Ca3HfZr2Sb6 (Cm)

This crystal was built from CaTiSb2 (R3m) by replacing Ti by Zr, then replacing 33.3% of the Zr by Hf in an ordered pattern.

How was it computed?
Structure relaxed by r2SCAN in our DFT code. Relaxed separately: the hybrid HSE06 (our DFT code) and PBEsol (our DFT code).

Computing times, on virtual CPUs of a shared AMD EPYC server
Method | k-points | One run
r2SCAN (our DFT code) | 6×6×5 | 3.1 min on 2 CPUs
PBEsol (our DFT code) | 6×6×5 | 2.7 min on 1 CPU
r2SCAN+rVV10 (VASP) | 6×6×5 | not given
HSE06 (our DFT code) | 6×6×5 | 1.7 min on 12 CPUs
One run is the wall time to compute the 12-atom cell from scratch, at fixed geometry with those k-points, plus any analysis of its bands, orbitals and charges, which differs between methods.

HSE06 tends to make a metal's bands too wide and its moments too large, so a GGA is often nearer to measurement. The density of states is a broadened average over interpolated bands, and can be 20% or more from the value at the Fermi level itself.

Where are the atoms?
The crystal is monoclinic (Cm). Its primitive cell in POSCAR format:
Ca3HfZr2Sb6
1.0
0.0016 7.2985 -0.0002
6.3215 -3.6478 -0.0002
-2.1073 -1.2166 -7.4469
Ca Hf Zr Sb
3 1 2 6
Direct
0.0011 0.9996 0.9994
0.3312 0.6645 0.9983
0.6663 0.3345 0.9994
0.5025 0.8358 0.5077
0.8368 0.5035 0.5103
0.1701 0.1702 0.5103
0.2452 0.9093 0.7271
0.5759 0.5785 0.7271
0.9061 0.2394 0.7272
0.7592 0.7613 0.2827
0.0959 0.4293 0.2827
0.428 0.0925 0.2827

What does the calculation predict?
Property | Method and value
Formation energy (eV/atom) | r2SCAN gives −0.909, HSE06 gives −0.869, PBEsol gives −0.759
Volume per atom (Å³) | r2SCAN gives 28.64, HSE06 gives 28.50, PBEsol gives 27.45
Bulk modulus (GPa) | PBEsol gives 59
Density of states within 0.4 eV of E_F (states/eV per atom) | r2SCAN gives 0.28, HSE06 gives 0.22, PBEsol gives 0.34
Shear modulus (GPa) | PBEsol gives 25

It has no band gap in r2SCAN, and the states at the Fermi level are mainly Zr d and Sb p. It has none in HSE06 either.

What is known of its stability?
At 0 K, r2SCAN finds no imaginary vibration at the zone centre.